Crystal record: FeRh3AsP2 (Pnma)

The starting structure is that of Rh4P3 (Pnma), with the Rh on one of its sites replaced by Fe, and the P on one of its sites replaced by As.

VASP relaxed the atoms and the lattice in PBE, with PBE PAW potentials (P, Fe_pv, As, Rh_pv), a 520 eV cutoff, Gaussian smearing of 0.1 eV and 2×8×3 k-points along the computed cell's own vectors. The spins are collinear and spin–orbit coupling is left out, so no moment has an orbital part. An atom's moment is the part within a sphere round it, so the atoms' moments needn't add up to the cell's.

Computing times, on virtual CPUs of a shared server
Method | k-points | Work | Runs | Total CPU time
PBE (VASP) | 2×8×3 | 1 cell of 28 atoms, relaxed | 7 | 9.4 h
A total includes any relaxation, mostly from another method's geometry, and further runs for band edges, spin states, other properties or references, whose cells and meshes can differ.

The PBE formation energy is against the pure elements, each relaxed by the same method, and has no fitted corrections. In a test on known compounds, such values lay typically 0.05 eV per atom from measured enthalpies, and over 0.18 in one case of ten. It doesn't show whether the crystal is stable against other compounds.

The crystal is orthorhombic, Pnma (No. 62), with a = 11.554 Å, b = 3.358 Å, c = 10.120 Å. These and the sites are of the conventional cell, and the computed one has 28 atoms.

Element | Site | Position | Spin moment in PBE (μB)
P | 4c | 0.3634, 1/4, 0.0749 | 0.00
P | 4c | 0.1251, 3/4, 0.2544 | 0.00
Fe | 4c | 0.2318, 3/4, 0.0696 | 0.00
As | 4c | 0.1397, 1/4, 0.9288 | 0.00
Rh | 4c | 0.0653, 1/4, 0.4076 | 0.00
Rh | 4c | 0.0255, 1/4, 0.1271 | 0.00
Rh | 4c | 0.2832, 1/4, 0.2828 | 0.00

Property | Method and value
Net spin moment of the 28-atom cell | PBE gives 0.01 μB
Formation energy | PBE gives −0.522 eV/atom
Volume | PBE gives 14.02 Å³ per atom

In PBE the state given has no atom with a moment of 0.1 μB or more, and no gap or one of under 0.1 eV. Its spins started with sizes of 3 μB on Fe. The crystal was first relaxed from a start with parallel spins, and two other patterns of signs were then tried at that geometry. Both ended with much the same moments as the first. An order that wasn't tried may lie lower. The relaxation kept the symmetry of the atoms and their starting spins. Any distortions of under 0.02 Å were then averaged out.